Trigonal PbGe2Si2 from first principles

This crystal was derived from SnGe2Si2 (R3m; itself made from Ge by substitution) by replacing Sn by Pb.

We optimised the atoms and lattice with plane-wave r2SCAN, keeping the symmetry. For comparison we relaxed it with PBEsol.

Computing times, on virtual CPUs of a shared AMD EPYC server
Method | k-points | One run
r2SCAN | 9×9×9 | 3.2 min on 1 CPU
PBEsol | 9×9×9 | 1.8 min on 1 CPU
r2SCAN+rVV10 | 9×9×9 | 2 min on 1 CPU
HSE06 | 9×9×9 | 2 min on 16 CPUs
One run is the wall time to compute the 10-atom cell from scratch, at fixed geometry with those k-points, plus any analysis of its bands, orbitals and charges, which differs between methods.

For the thermal conductivity, force constants were fitted to randomly displaced supercells, with k-meshes of their own, for the phonons' Boltzmann equation with three-phonon, four-phonon and isotope scattering. The crystal is perfect, ordered and at its 0 K volume, and conduction and scattering by electrons are left out. With r2SCAN or PBEsol, half of about 90 measured crystals came within a fifth and nine in ten within a factor of 2, not counting the softest and most anharmonic, for which no value is given. Where a gap was too narrow for Born charges, long-range dipole forces are left out, which in tests changed a value by up to about 10%. A random alloy can conduct several times less than an ordered one, and tens of times less if its masses differ widely. A learned potential lacks long-range dipole forces, and is typically 10 to 25% from DFT.

The crystal is trigonal (R3m). Its primitive cell in extended XYZ format, in Å:
10
Lattice="2.0608 3.5694 0 -2.0608 3.5694 0 0 -2.3796 16.8931" pbc="T T T"
Si 0 2.38 0.955
Si 0 4.759 6.541
Si 0 0 10.238
Si 0 2.38 13.374
Ge 0 0 0.233
Ge 0 2.38 3.363
Ge 0 4.759 4.151
Ge 0 2.38 10.974
Pb 0 0 7.569
Pb 0 4.759 14.398

Method | Formation energy (eV/atom) | Volume per atom (Å³) | Mean lattice thermal conductivity at 300 K (W/(m K)) | Bulk modulus (GPa)
r2SCAN | 0.228 | 24.85 | 23.0 | n/a
PBEsol | 0.241 | 24.73 | 15.5 | 60

It has no band gap in r2SCAN. It has none in HSE06 either.

At 0 K, r2SCAN finds no imaginary vibration at the zone centre. In r2SCAN it is unstable against its elements.